Orthorhombic Ga2S2BrI from first principles

This crystal was modelled from Sc2S2BrI (Pmm2) by replacing Sc by Ga.

How was it computed?
Our DFT code relaxed the cell in r2SCAN+D3(BJ), with our DFT code's soft PAW datasets, plane waves to 500 eV, Gaussian smearing of 0.02 eV. A copy was also relaxed with the hybrid HSE06+D3(BJ) (our DFT code).

Computing times, on virtual CPUs of a shared AMD EPYC server
Method | k-points | One run
r2SCAN+D3(BJ) (our DFT code) | 7×5×3 | 44 s on 1 CPU
r2SCAN+D3(BJ) (VASP) | 7×5×3 | not given
r2SCAN+rVV10 (VASP) | 7×5×3 | not given
MVS (VASP) | 7×5×3 | not given
r2SCAN0 (VASP) | 4×3×2 | not given
HSE06+D3(BJ) (our DFT code) | 4×3×2 | 54 s on 1 CPU
One run is the wall time to compute the 6-atom cell from scratch, at fixed geometry with those k-points, plus any analysis of its bands, orbitals and charges, which differs between methods. Semilocal runs correct the energies, forces and stresses of HSE06+D3(BJ) (our DFT code) for a coarse k-mesh, and a single run's time leaves them out.

Spin-orbit coupling is left out of the properties listed below, though the crystal holds I. The formation energy's elemental references include the Br2 molecule, the I2 molecule and the S8 molecule. HSE06+D3(BJ) (our DFT code): In tests on layered crystals, this functional made a layer's own lattice about 1% too small, and put the layers about 3% too close. The HSE06+D3(BJ) k-mesh is coarse, which can put its gap about 0.05 eV off.

Where are the atoms?
data_Ga2S2BrI
_symmetry_space_group_name_H-M 'Pmm2'
_symmetry_Int_Tables_number 25
_cell_length_a 3.623
_cell_length_b 4.981
_cell_length_c 8.305
_cell_angle_alpha 90
_cell_angle_beta 90
_cell_angle_gamma 90
loop_
_atom_site_label
_atom_site_fract_x
_atom_site_fract_y
_atom_site_fract_z
S1 0 0.5 0.0372
S2 0.5 0 0.1949
Ga1 0 0 0.0025
Ga2 0.5 0.5 0.2316
Br1 0.5 0 0.7834
I1 0 0.5 0.4765

What does the calculation predict?
Band gap (eV): r2SCAN+D3(BJ) gives 1.19, HSE06+D3(BJ) gives 1.64
Formation energy (eV/atom): r2SCAN+D3(BJ) gives −0.794, HSE06+D3(BJ) gives −0.838
Volume per atom (Å³): r2SCAN+D3(BJ) gives 24.98, HSE06+D3(BJ) gives 23.79
Bulk modulus (GPa): HSE06+D3(BJ) gives 31

In r2SCAN+D3(BJ) the gap is indirect; the valence edge is mainly I p; the conduction edge is mainly Ga s and S p. r2SCAN0 typically makes a semiconductor's gap 0.7 eV too wide. The hybrid r2SCAN0 in the program VASP disagrees on the band gap, giving 2.60 eV. rVV10 in our DFT code disagrees on the band gap, giving 0.69 eV.

What is known of its stability?
At 0 K, r2SCAN+D3(BJ) finds no imaginary vibration at the zone centre, though r2SCAN+D3(BJ) in the program VASP finds a vibration that is very soft or unstable.